Relaxed structures: Ba2IrNiO6

In Ba2IrNiO6, every Ni atom was replaced by Pd or Pt. Each began in the structure of Ba2IrNiO6, and the atoms and the lattice relaxed within its symmetry.

Ba2IrNiO6 (Fm-3m), spin-polarized, relaxed in mBEEF (VASP):
{"group": "Fm-3m", "cell": {"a": 8.077}, "sites": [["Ba", "8c", 0.25, 0.25, 0.25], ["Ir", "4b", 0, 0, 0.5], ["Ni", "4a", 0, 0, 0], ["O", "24e", 0, 0, 0.259]]}

Ba2IrNiO6 (Fm-3m), spin-polarized, relaxed in vdW-DF (SIESTA):
{"group": "Fm-3m", "cell": {"a": 8.214}, "sites": [["Ba", "8c", 0.25, 0.25, 0.25], ["Ir", "4b", 0, 0, 0.5], ["Ni", "4a", 0, 0, 0], ["O", "24e", 0, 0, 0.2575]]}

Ba2IrPdO6 (Fm-3m), unstable to distortion according to a learned potential, relaxed in r2SCAN (VASP):
{"group": "Fm-3m", "cell": {"a": 8.167}, "sites": [["Ba", "8c", 0.25, 0.25, 0.25], ["Ir", "4b", 0, 0, 0.5], ["O", "24e", 0, 0, 0.2577], ["Pd", "4a", 0, 0, 0]]}

Ba2IrPdO6 (Fm-3m), unstable to distortion according to a learned potential, relaxed in mBEEF (VASP):
{"group": "Fm-3m", "cell": {"a": 8.179}, "sites": [["Ba", "8c", 0.25, 0.25, 0.25], ["Ir", "4b", 0, 0, 0.5], ["O", "24e", 0, 0, 0.2596], ["Pd", "4a", 0, 0, 0]]}

Ba2IrPdO6 (Fm-3m), unstable to distortion according to a learned potential, relaxed in vdW-DF (SIESTA):
{"group": "Fm-3m", "cell": {"a": 8.382}, "sites": [["Ba", "8c", 0.25, 0.25, 0.25], ["Ir", "4b", 0, 0, 0.5], ["O", "24e", 0, 0, 0.2622], ["Pd", "4a", 0, 0, 0]]}

Ba2IrPtO6 (Fm-3m), unstable to distortion according to a learned potential, relaxed in mBEEF (VASP):
{"group": "Fm-3m", "cell": {"a": 8.127}, "sites": [["Ba", "8c", 0.25, 0.25, 0.25], ["Ir", "4b", 0, 0, 0.5], ["O", "24e", 0, 0, 0.2525], ["Pt", "4a", 0, 0, 0]]}

Ba2IrPtO6 (Fm-3m), unstable to distortion according to a learned potential, relaxed in vdW-DF (SIESTA):
{"group": "Fm-3m", "cell": {"a": 8.331}, "sites": [["Ba", "8c", 0.25, 0.25, 0.25], ["Ir", "4b", 0, 0, 0.5], ["O", "24e", 0, 0, 0.2552], ["Pt", "4a", 0, 0, 0]]}

Ba2IrPdO6 (Fm-3m), held on the lattice of Ba2IrNiO6, relaxed in PBEsol (VASP) (doubtful):
{"group": "Fm-3m", "cell": {"a": 7.971}, "sites": [["Ba", "8c", 0.25, 0.25, 0.25], ["Ir", "4b", 0, 0, 0.5], ["O", "24e", 0, 0, 0.2555], ["Pd", "4a", 0, 0, 0]]}

Ba2IrPdO6 (Fm-3m), held on the lattice of Ba2IrNiO6, relaxed in mBEEF (VASP):
{"group": "Fm-3m", "cell": {"a": 8.077}, "sites": [["Ba", "8c", 0.25, 0.25, 0.25], ["Ir", "4b", 0, 0, 0.5], ["O", "24e", 0, 0, 0.2575], ["Pd", "4a", 0, 0, 0]]}

Ba2IrPdO6 (Fm-3m), held on the lattice of Ba2IrNiO6, relaxed in vdW-DF (SIESTA):
{"group": "Fm-3m", "cell": {"a": 8.214}, "sites": [["Ba", "8c", 0.25, 0.25, 0.25], ["Ir", "4b", 0, 0, 0.5], ["O", "24e", 0, 0, 0.2592], ["Pd", "4a", 0, 0, 0]]}
